HfZrTaNbSn2 (Ama2)

HfZrTaNbSn2 was modelled from HfZrNb2Sn2 (I4mm) by replacing 50% of the Nb by Ta in an ordered pattern, then rearranging the Ta and Nb atoms into a pattern of space group Ama2.

Structure relaxed by r2SCAN in our DFT code. Also run on that structure: the hybrid HSE06 (our DFT code). Relaxed separately: PBEsol (our DFT code) and the machine-learned potential PET-OMAD-S.

Computing times, on virtual CPUs of a shared AMD EPYC server
Method | k-points | One run
r2SCAN (our DFT code) | 5×6×6 | 3.9 min on 1 CPU
r2SCAN (VASP) | 5×6×6 | not given
PBEsol (our DFT code) | 5×6×6 | 2.4 min on 1 CPU
mBEEF (VASP) | 5×6×6 | not given
r2SCAN+SOC (our DFT code) | 5×6×6 | 3.5 min on 6 CPUs
HSE06 (our DFT code) | 5×6×6 | 2.2 min on 12 CPUs
PET-OMAD-S | n/a | under 1 s on 1 CPU
One run is the wall time to compute the 12-atom cell from scratch, at fixed geometry with those k-points, plus any analysis of its bands, orbitals and charges, which differs between methods.

HSE06 tends to make a metal's bands too wide and its moments too large, so a GGA is often nearer to measurement. The density of states is a broadened average over interpolated bands, and can be 20% or more from the value at the Fermi level itself. The k-mesh alone can make changes of about 3% in the density of states, so its trend here is hardly resolved.

Property | r2SCAN | HSE06 | PBEsol | PET-OMAD-S
Formation energy (eV/atom) | −0.378 | n/a | −0.374 | −0.385
Volume per atom (Å³) | 21.03 | n/a | 20.50 | 20.56
Bulk modulus (GPa) | n/a | n/a | n/a | 128
Density of states within 0.4 eV of E_F (states/eV per atom) | 0.52 | 0.42 | 0.58 | n/a

It has no band gap in r2SCAN, and the states at the Fermi level are mainly Ta d, Zr d and Nb d. It has none in HSE06 either.

At 0 K, PET-OMAD-S finds no imaginary vibration in a supercell of 48 atoms.

The crystal is orthorhombic (Ama2). Its primitive cell in fractional coordinates:
a, b, c = 5.737, 5.733, 8.19 Å; α, β, γ = 110.49°, 90°, 90°
Zr 0 0.6586 0.317
Zr 0.5 0.1583 0.317
Ta 0.25 0.5798 0.6595
Ta 0.75 0.5798 0.6595
Nb 0.75 0.0796 0.6592
Nb 0.25 0.0796 0.6592
Sn 0.5 0.9677 0.9346
Sn 0 0.4669 0.9346
Sn 0.5 0.6905 0.3818
Sn 0 0.1913 0.3818
Hf 0 0.9975 0.9965
Hf 0.5 0.499 0.9965